Orthorhombic Zr3WNi2Si3 from first principles

This crystal was derived from Zr3WRu2Si3 (Amm2; itself made from ZrRuSi by substitution) by replacing Ru by Ni.

PBEsol: plane-wave DFT (Quantum ESPRESSO), gave the structure
MACE-MPA-0: machine-learned potential, relaxed for itself

Computing times, on virtual CPUs of a shared server
Method | k-points | One run
PBEsol (Quantum ESPRESSO) | 9×5×5 | 1.8 min on 8 CPUs
MACE-MPA-0 | n/a | under 1 s on 1 CPU
One run is the wall time to compute the 9-atom cell from scratch, at fixed geometry with those k-points, plus any analysis of its bands, orbitals and charges, which differs between methods.

The density of states is a broadened average over interpolated bands, and can be 20% or more from the value at the Fermi level itself. The properties listed below are for a state with no moment on Ni.

data_Zr3WNi2Si3
_symmetry_space_group_name_H-M 'Amm2'
_symmetry_Int_Tables_number 38
_cell_length_a 3.718
_cell_length_b 11.022
_cell_length_c 6.694
_cell_angle_alpha 90
_cell_angle_beta 90
_cell_angle_gamma 90
loop_
_atom_site_label
_atom_site_fract_x
_atom_site_fract_y
_atom_site_fract_z
Si1 0.5 0 0.9742
Si2 0 0.3286 0.0075
Zr1 0.5 0 0.5836
Zr2 0.5 0.2052 0.2172
Ni1 0 0.3785 0.378
W1 0 0 0.2367

Property | PBEsol | MACE-MPA-0
Formation energy (eV/atom) | −0.818 | −0.764
Volume per atom (Å³) | 15.24 | 15.71
Bulk modulus (GPa) | n/a | 174
Density of states at E_F (states/eV per atom) | 0.37 | n/a

It has no band gap in PBEsol, and the states at the Fermi level are mainly Zr d and Ni d.

At 0 K, MACE-MPA-0 finds no imaginary vibration in a supercell of 72 atoms.